Relaxed structures: Pb2TiTaO6

A uniaxial stress strained Pb2TiTaO6 along [110]. Positive strain is tensile. Indices refer to the conventional cell of the ordered crystal (P4/mmm). The atoms and the rest of the lattice relaxed, so that the only stress is the imposed one.

Pb2TiTaO6 (P4/mmm), -0.8% uniaxial strain along [110], spin-polarized, relaxed in PBE (GPAW):
{"group": "Cmmm", "cell": {"a": 5.658, "b": 5.731, "c": 8.101}, "sites": [["O", "4e", 0.25, 0.25, 0], ["O", "4f", 0.25, 0.25, 0.5], ["O", "4l", 0, 0.5, 0.2513], ["Pb", "4k", 0, 0, 0.2267], ["Ta", "2c", 0, 0.5, 0.5], ["Ti", "2b", 0, 0.5, 0]]}

Pb2TiTaO6 (P4/mmm), +0.8% uniaxial strain along [110], spin-polarized, relaxed in PBE (GPAW):
{"group": "Cmmm", "cell": {"a": 5.677, "b": 5.749, "c": 8.082}, "sites": [["O", "4e", 0.25, 0.25, 0], ["O", "4f", 0.25, 0.25, 0.5], ["O", "4l", 0, 0.5, 0.2512], ["Pb", "4k", 0, 0, 0.2268], ["Ta", "2c", 0, 0.5, 0.5], ["Ti", "2b", 0, 0.5, 0]]}

Pb2TiTaO6 (P4/mmm), +1.6% uniaxial strain along [110], spin-polarized, relaxed in PBE (GPAW):
{"group": "Cmmm", "cell": {"a": 5.653, "b": 5.795, "c": 8.071}, "sites": [["O", "4e", 0.25, 0.25, 0], ["O", "4f", 0.25, 0.25, 0.5], ["O", "4l", 0, 0.5, 0.2511], ["Pb", "4k", 0, 0, 0.2267], ["Ta", "2c", 0, 0.5, 0.5], ["Ti", "2b", 0, 0.5, 0]]}

Pb2TiTaO6 (P4/mmm), +1.6% uniaxial strain along [110], other dimensions held, spin-polarized, relaxed in PBE (GPAW):
{"group": "Cmmm", "cell": {"a": 5.704, "b": 5.795, "c": 8.091}, "sites": [["O", "4e", 0.25, 0.25, 0], ["O", "4f", 0.25, 0.25, 0.5], ["O", "4l", 0, 0.5, 0.2514], ["Pb", "4k", 0, 0, 0.2264], ["Ta", "2c", 0, 0.5, 0.5], ["Ti", "2b", 0, 0.5, 0]]}
